Relaxed structures: InSc2AlN4

A uniaxial stress strained InSc2AlN4 along [100]. Positive strain is tensile. The atoms and the rest of the lattice relaxed, so that the only stress is the imposed one.

InSc2AlN4 (P-4m2), relaxed in PBE (VASP):
{"group": "P-4m2", "cell": {"a": 3.423, "c": 9.495}, "sites": [["Al", "1b", 0.5, 0.5, 0], ["In", "1c", 0.5, 0.5, 0.5], ["N", "2g", 0, 0.5, 0.3584], ["N", "2g", 0, 0.5, 0.8979], ["Sc", "2e", 0, 0, 0.2312]]}

InSc2AlN4 (P-4m2), -0.75% uniaxial strain along [100], relaxed in PBE (VASP):
{"group": "Pmm2", "cell": {"a": 3.397, "b": 3.419, "c": 9.557}, "sites": [["Al", "1d", 0.5, 0.5, 0], ["In", "1d", 0.5, 0.5, 0.5003], ["N", "1b", 0, 0.5, 0.3585], ["N", "1b", 0, 0.5, 0.8972], ["N", "1c", 0.5, 0, 0.1023], ["N", "1c", 0.5, 0, 0.641], ["Sc", "1a", 0, 0, 0.232], ["Sc", "1a", 0, 0, 0.7687]]}

InSc2AlN4 (P-4m2), -1.5% uniaxial strain along [100], relaxed in PBE (VASP):
{"group": "Pmm2", "cell": {"a": 3.372, "b": 3.416, "c": 9.615}, "sites": [["Al", "1d", 0.5, 0.5, 0.0001], ["In", "1d", 0.5, 0.5, 0.5006], ["N", "1b", 0, 0.5, 0.3586], ["N", "1b", 0, 0.5, 0.8966], ["N", "1c", 0.5, 0, 0.1023], ["N", "1c", 0.5, 0, 0.6405], ["Sc", "1a", 0, 0, 0.2326], ["Sc", "1a", 0, 0, 0.7686]]}

InSc2AlN4 (P-4m2), -2.25% uniaxial strain along [100], relaxed in PBE (VASP):
{"group": "Pmm2", "cell": {"a": 3.346, "b": 3.412, "c": 9.672}, "sites": [["Al", "1d", 0.5, 0.5, 0.0002], ["In", "1d", 0.5, 0.5, 0.5009], ["N", "1b", 0, 0.5, 0.3586], ["N", "1b", 0, 0.5, 0.8961], ["N", "1c", 0.5, 0, 0.1024], ["N", "1c", 0.5, 0, 0.64], ["Sc", "1a", 0, 0, 0.2333], ["Sc", "1a", 0, 0, 0.7686]]}

InSc2AlN4 (P-4m2), -2.25% uniaxial strain along [100], other dimensions held, relaxed in PBE (VASP):
{"group": "Pmm2", "cell": {"a": 3.346, "b": 3.423, "c": 9.496}, "sites": [["Al", "1d", 0.5, 0.5, 0.0003], ["In", "1d", 0.5, 0.5, 0.5011], ["N", "1b", 0, 0.5, 0.3579], ["N", "1b", 0, 0.5, 0.8968], ["N", "1c", 0.5, 0, 0.1012], ["N", "1c", 0.5, 0, 0.6403], ["Sc", "1a", 0, 0, 0.2326], ["Sc", "1a", 0, 0, 0.7697]]}
